Relaxed structures: MoSe2

A uniaxial stress strained a sheet of MoSe2 in its plane, at right angles to a shortest lattice vector. Positive strain is tensile. The atoms and the rest of the lattice relaxed, so that the only stress is the imposed one.

A sheet of MoSe2, -1.2% uniaxial strain in its plane, at right angles to a shortest lattice vector, relaxed in PBE (ABINIT):
3
Lattice="0 3.3323 0 -2.8429 -1.6662 0 0 0 16.3547" pbc="T T F"
Se -0.95 1.666 6.503
Mo -1.891 0 8.177
Se -0.95 1.666 9.852

A sheet of MoSe2, +1.2% uniaxial strain in its plane, at right angles to a shortest lattice vector, relaxed in PBE (ABINIT):
3
Lattice="0 3.314 0 -2.9119 -1.657 0 0 0 16.3547" pbc="T T F"
Se -0.969 1.657 6.513
Mo -1.945 0 8.177
Se -0.969 1.657 9.842

A sheet of MoSe2, +2.4% uniaxial strain in its plane, at right angles to a shortest lattice vector, relaxed in PBE (ABINIT):
3
Lattice="0 3.3061 0 -2.9465 -1.6531 0 0 0 16.3547" pbc="T T F"
Se -0.979 1.653 6.519
Mo -1.972 0 8.177
Se -0.979 1.653 9.836

A sheet of MoSe2, +2.4% uniaxial strain in its plane, at right angles to a shortest lattice vector, other dimensions held, relaxed in PBE (ABINIT):
3
Lattice="0 3.3225 0 -2.9465 -1.6613 0 0 0 16.3547" pbc="T T F"
Se -0.979 1.661 6.522
Mo -1.97 0 8.177
Se -0.979 1.661 9.833
